Relaxed structures: In3Al2P3As2

One point defect at a time was put into In3Al2P3As2: As vacancy (next to 4 Al); O interstitial. The perfect cell has 30 atoms. Its lattice was held, and the atoms relaxed.

In3Al2P3As2 (Cm), relaxed in PBE (VASP):
{"group": "Cm", "cell": {"a": 7.178, "b": 4.144, "c": 17.138, "beta": 98.03}, "sites": [["Al", "2a", 0.0008, 0, 0.0028], ["Al", "2a", 0.3987, 0, 0.1956], ["As", "2a", 0.05, 0, 0.1492], ["As", "2a", 0.3482, 0.5, 0.5448], ["In", "2a", 0.1034, 0.5, 0.8098], ["In", "2a", 0.2017, 0, 0.6052], ["In", "2a", 0.296, 0.5, 0.3883], ["P", "2a", 0.1539, 0.5, 0.9625], ["P", "2a", 0.2523, 0, 0.7565], ["P", "2a", 0.445, 0, 0.3354]]}

A neutral As vacancy (next to 4 Al) in In3Al2P3As2 (Cm), 30-atom cell, spin-polarized, relaxed in PBE (VASP):
29
Lattice="0 7.1784 0 -6.2167 3.5892 0 -2.0722 1.1964 16.9699" pbc="T T T"
P -4.098 2.405 0.546
P -2.06 5.936 0.546
P -6.229 5.989 0.557
In -4.107 2.41 3.165
In -2.069 5.941 3.165
In -6.232 5.991 3.175
P -4.153 4.791 4.115
P -2.066 8.347 4.093
P -6.19 8.383 4.093
In -4.15 4.789 6.715
In -6.208 8.378 6.683
In -2.07 8.366 6.683
As -2.063 3.584 7.733
As -4.142 7.191 7.758
As -6.226 10.759 7.758
In -2.074 3.59 10.421
In -4.145 7.204 10.447
In -6.239 10.755 10.447
P -4.148 2.44 11.391
P -6.197 5.971 11.36
P -2.114 5.961 11.391
Al -6.184 5.963 13.738
Al -4.149 2.519 13.785
Al -2.184 5.923 13.785
As -6.223 8.39 14.44
As -2.089 8.372 14.44
Al -4.116 4.769 16.604
Al -8.276 4.779 16.901
Al -6.205 8.367 16.901

A neutral O interstitial in In3Al2P3As2 (Cm), 30-atom cell, relaxed in PBE (VASP):
31
Lattice="0 7.1784 0 -6.2167 3.5892 0 -2.0722 1.1964 16.9699" pbc="T T T"
Al -2.069 3.631 0.101
Al -4.17 7.156 0.077
Al -6.195 10.751 0.068
P -4.132 2.386 0.708
P -6.23 5.972 0.732
P -2.072 6.006 0.744
In -4.143 2.399 3.262
In -6.218 5.977 3.296
In -2.072 5.995 3.305
P -6.205 8.38 4.138
P -2.087 1.21 4.156
P -4.142 4.781 4.156
In -2.111 1.219 6.686
In -4.144 4.791 6.697
In -6.186 8.387 6.672
As -6.256 3.615 7.642
As -2.036 3.62 7.662
As -4.148 7.163 7.72
In -1.959 3.595 10.286
In -6.32 10.777 10.262
In -4.137 7.048 10.364
P -4.144 9.564 10.807
P -6.212 5.922 11.356
P -2.056 5.928 11.356
O -4.193 2.616 12.383
Al -6.211 5.948 13.757
Al -2.063 5.95 13.756
Al -4.146 2.4 14.079
As -4.136 4.831 14.629
As -6.244 8.324 14.587
As -2.042 8.331 14.574
